Relaxed structures: Cd

In pure Cd, every Cd atom was replaced by Mg, Zn or Hg. Each began in the structure of Cd, and the atoms and the lattice relaxed within its symmetry.

Cd (R-3m), relaxed in PBEsol (VASP):
{"group": "R-3m", "cell": {"a": 3.207, "c": 7.11}, "sites": [["Cd", "3a", 0, 0, 0]]}

Cd (R-3m), relaxed in PBEsol+D3(BJ) (GPAW):
{"group": "R-3m", "cell": {"a": 3.112, "c": 7.035}, "sites": [["Cd", "3a", 0, 0, 0]]}

Cd (R-3m), relaxed in r2SCAN (GPAW):
{"group": "R-3m", "cell": {"a": 3.241, "c": 7.17}, "sites": [["Cd", "3a", 0, 0, 0]]}

Cd (R-3m), relaxed in optB88-vdW (SIESTA):
{"group": "R-3m", "cell": {"a": 3.267, "c": 7.238}, "sites": [["Cd", "3a", 0, 0, 0]]}

Mg (Fm-3m), relaxed in PBEsol (VASP):
{"group": "Fm-3m", "cell": {"a": 4.491}, "sites": [["Mg", "4a", 0, 0, 0]]}

Mg (Fm-3m), relaxed in PBEsol+D3(BJ) (GPAW):
{"group": "Fm-3m", "cell": {"a": 4.408}, "sites": [["Mg", "4a", 0, 0, 0]]}

Mg (Fm-3m), relaxed in optB88-vdW (SIESTA):
{"group": "Fm-3m", "cell": {"a": 4.503}, "sites": [["Mg", "4a", 0, 0, 0]]}

Zn (R-3m), unstable to distortion according to a learned potential, relaxed in PBEsol (VASP):
{"group": "R-3m", "cell": {"a": 2.755, "c": 6.462}, "sites": [["Zn", "3a", 0, 0, 0]]}

Zn (R-3m), unstable to distortion according to a learned potential, relaxed in optB88-vdW (SIESTA):
{"group": "R-3m", "cell": {"a": 2.779, "c": 6.419}, "sites": [["Zn", "3a", 0, 0, 0]]}

Hg (R-3m), relaxed in PBEsol (VASP):
{"group": "R-3m", "cell": {"a": 3.201, "c": 7.996}, "sites": [["Hg", "3a", 0, 0, 0]]}

Hg (R-3m), relaxed in r2SCAN (GPAW):
{"group": "R-3m", "cell": {"a": 3.362, "c": 8.233}, "sites": [["Hg", "3a", 0, 0, 0]]}

Hg (R-3m), relaxed in optB88-vdW (SIESTA) (doubtful: it relaxed to a cell whose proportions differ from the given one's by over 8%):
{"group": "R-3m", "cell": {"a": 3.018, "c": 8.567}, "sites": [["Hg", "3a", 0, 0, 0]]}
